Relaxed structures: CsVCl3

In CsVCl3, every Cs atom was replaced by Na, K or Rb. Each began in the structure of CsVCl3, and the atoms and the lattice relaxed within its symmetry.

CsVCl3 (P63/mmc), spin-polarized, not the ground state, relaxed in PBE0 (our DFT code):
{"group": "P6_3/mmc", "cell": {"a": 7.355, "c": 6.262}, "sites": [["Cl", "6h", 0.1531, 0.3061, 0.75], ["Cs", "2c", "1/3", "2/3", 0.25], ["V", "2a", 0, 0, 0]]}

CsVCl3 (P63/mmc), spin-polarized, not the ground state, relaxed in LDA (SIESTA):
{"group": "P6_3/mmc", "cell": {"a": 6.971, "c": 5.703}, "sites": [["Cl", "6h", 0.1604, 0.3208, 0.75], ["Cs", "2c", "1/3", "2/3", 0.25], ["V", "2a", 0, 0, 0]]}

NaVCl3 (P63/mmc), spin-polarized, not the ground state, unstable to distortion according to a learned potential, relaxed in HSE06 (our DFT code):
{"group": "P6_3/mmc", "cell": {"a": 6.809, "c": 6.221}, "sites": [["Cl", "6h", 0.1637, 0.3274, 0.75], ["Na", "2c", "1/3", "2/3", 0.25], ["V", "2a", 0, 0, 0]]}

NaVCl3 (P63/mmc), spin-polarized, not the ground state, unstable to distortion according to a learned potential, relaxed in PBEsol (our DFT code) (doubtful: it relaxed to a cell whose proportions differ from the given one's by over 8%):
{"group": "P6_3/mmc", "cell": {"a": 6.732, "c": 5.656}, "sites": [["Cl", "6h", 0.1669, 0.3338, 0.75], ["Na", "2c", "1/3", "2/3", 0.25], ["V", "2a", 0, 0, 0]]}

NaVCl3 (P63/mmc), spin-polarized, not the ground state, unstable to distortion according to a learned potential, relaxed in r2SCAN (our DFT code):
{"group": "P6_3/mmc", "cell": {"a": 6.77, "c": 6.16}, "sites": [["Cl", "6h", 0.1651, 0.3302, 0.75], ["Na", "2c", "1/3", "2/3", 0.25], ["V", "2a", 0, 0, 0]]}

KVCl3 (P63/mmc), spin-polarized, not the ground state, unstable to distortion according to a learned potential, relaxed in HSE06 (our DFT code):
{"group": "P6_3/mmc", "cell": {"a": 7.0, "c": 6.22}, "sites": [["Cl", "6h", 0.1603, 0.3206, 0.75], ["K", "2c", "1/3", "2/3", 0.25], ["V", "2a", 0, 0, 0]]}

KVCl3 (P63/mmc), spin-polarized, not the ground state, unstable to distortion according to a learned potential, relaxed in PBEsol (our DFT code):
{"group": "P6_3/mmc", "cell": {"a": 6.877, "c": 5.702}, "sites": [["Cl", "6h", 0.1635, 0.327, 0.75], ["K", "2c", "1/3", "2/3", 0.25], ["V", "2a", 0, 0, 0]]}

KVCl3 (P63/mmc), spin-polarized, not the ground state, unstable to distortion according to a learned potential, relaxed in r2SCAN (our DFT code):
{"group": "P6_3/mmc", "cell": {"a": 6.921, "c": 6.152}, "sites": [["Cl", "6h", 0.1626, 0.3251, 0.75], ["K", "2c", "1/3", "2/3", 0.25], ["V", "2a", 0, 0, 0]]}

RbVCl3 (P63/mmc), spin-polarized, not the ground state, relaxed in HSE06 (our DFT code):
{"group": "P6_3/mmc", "cell": {"a": 7.135, "c": 6.233}, "sites": [["Cl", "6h", 0.1576, 0.3152, 0.75], ["Rb", "2c", "1/3", "2/3", 0.25], ["V", "2a", 0, 0, 0]]}

RbVCl3 (P63/mmc), spin-polarized, not the ground state, relaxed in PBEsol (our DFT code):
{"group": "P6_3/mmc", "cell": {"a": 6.991, "c": 5.726}, "sites": [["Cl", "6h", 0.1609, 0.3217, 0.75], ["Rb", "2c", "1/3", "2/3", 0.25], ["V", "2a", 0, 0, 0]]}

RbVCl3 (P63/mmc), spin-polarized, not the ground state, relaxed in PBE0 (our DFT code):
{"group": "P6_3/mmc", "cell": {"a": 7.131, "c": 6.233}, "sites": [["Cl", "6h", 0.1577, 0.3154, 0.75], ["Rb", "2c", "1/3", "2/3", 0.25], ["V", "2a", 0, 0, 0]]}

RbVCl3 (P63/mmc), spin-polarized, not the ground state, relaxed in LDA (SIESTA):
{"group": "P6_3/mmc", "cell": {"a": 6.792, "c": 5.66}, "sites": [["Cl", "6h", 0.1648, 0.3295, 0.75], ["Rb", "2c", "1/3", "2/3", 0.25], ["V", "2a", 0, 0, 0]]}

RbVCl3 (P63/mmc), held on the lattice of CsVCl3, spin-polarized, relaxed in HSE06 (our DFT code):
{"group": "P6_3/mmc", "cell": {"a": 7.361, "c": 6.263}, "sites": [["Cl", "6h", 0.1533, 0.3067, 0.75], ["Rb", "2c", "1/3", "2/3", 0.25], ["V", "2a", 0, 0, 0]]}

RbVCl3 (P63/mmc), held on the lattice of CsVCl3, spin-polarized, relaxed in PBEsol (our DFT code):
{"group": "P6_3/mmc", "cell": {"a": 7.195, "c": 5.715}, "sites": [["Cl", "6h", 0.1572, 0.3144, 0.75], ["Rb", "2c", "1/3", "2/3", 0.25], ["V", "2a", 0, 0, 0]]}

RbVCl3 (P63/mmc), held on the lattice of CsVCl3, spin-polarized, relaxed in r2SCAN (our DFT code):
{"group": "P6_3/mmc", "cell": {"a": 7.263, "c": 6.197}, "sites": [["Cl", "6h", 0.156, 0.312, 0.75], ["Rb", "2c", "1/3", "2/3", 0.25], ["V", "2a", 0, 0, 0]]}
